Relaxed structures: Ga3AsSb2

In Ga3AsSb2, every Sb atom was replaced by P or Bi. Each began in the structure of Ga3AsSb2, and the atoms and the lattice relaxed within its symmetry.

Ga3AsSb2 (Cmc21), relaxed in r2SCAN:
{"group": "Cmc2_1", "cell": {"a": 4.215, "b": 21.87, "c": 6.951}, "sites": [["As", "4a", 0, 0.1106, 0.6243], ["Ga", "4a", 0, 0.1114, 0.9805], ["Ga", "4a", 0, 0.2168, 0.5093], ["Ga", "4a", 0, 0.4398, 0.0081], ["Sb", "4a", 0, 0.2228, 0.129], ["Sb", "4a", 0, 0.4447, 0.624]]}

Ga3AsP2 (Cmc21), relaxed in r2SCAN:
{"group": "Cmc2_1", "cell": {"a": 3.891, "b": 20.22, "c": 6.419}, "sites": [["As", "4a", 0, 0.1113, 0.6266], ["Ga", "4a", 0, 0.1112, 0.0088], ["Ga", "4a", 0, 0.2248, 0.4945], ["Ga", "4a", 0, 0.447, 0.995], ["P", "4a", 0, 0.2221, 0.124], ["P", "4a", 0, 0.4441, 0.6264]]}

Ga3AsBi2 (Cmc21), relaxed in PBEsol:
{"group": "Cmc2_1", "cell": {"a": 4.295, "b": 22.396, "c": 7.079}, "sites": [["As", "4a", 0, 0.1098, 0.6223], ["Bi", "4a", 0, 0.2225, 0.1301], ["Bi", "4a", 0, 0.4446, 0.6239], ["Ga", "4a", 0, 0.1114, 0.9716], ["Ga", "4a", 0, 0.2137, 0.5144], ["Ga", "4a", 0, 0.4384, 0.013]]}

Ga3AsBi2 (Cmc21), held on the lattice of Ga3AsSb2, relaxed in r2SCAN:
{"group": "Cmc2_1", "cell": {"a": 4.219, "b": 21.857, "c": 6.949}, "sites": [["As", "4a", 0, 0.1093, 0.6225], ["Bi", "4a", 0, 0.2229, 0.1305], ["Bi", "4a", 0, 0.4445, 0.6247], ["Ga", "4a", 0, 0.1115, 0.9715], ["Ga", "4a", 0, 0.2138, 0.5139], ["Ga", "4a", 0, 0.4384, 0.0123]]}

Ga3AsBi2 (Cmc21), held on the lattice of Ga3AsSb2, relaxed in PBEsol:
{"group": "Cmc2_1", "cell": {"a": 4.209, "b": 21.793, "c": 6.923}, "sites": [["As", "4a", 0, 0.1087, 0.6216], ["Bi", "4a", 0, 0.2229, 0.1305], ["Bi", "4a", 0, 0.4441, 0.6251], ["Ga", "4a", 0, 0.1116, 0.9707], ["Ga", "4a", 0, 0.2134, 0.5144], ["Ga", "4a", 0, 0.4388, 0.013]]}
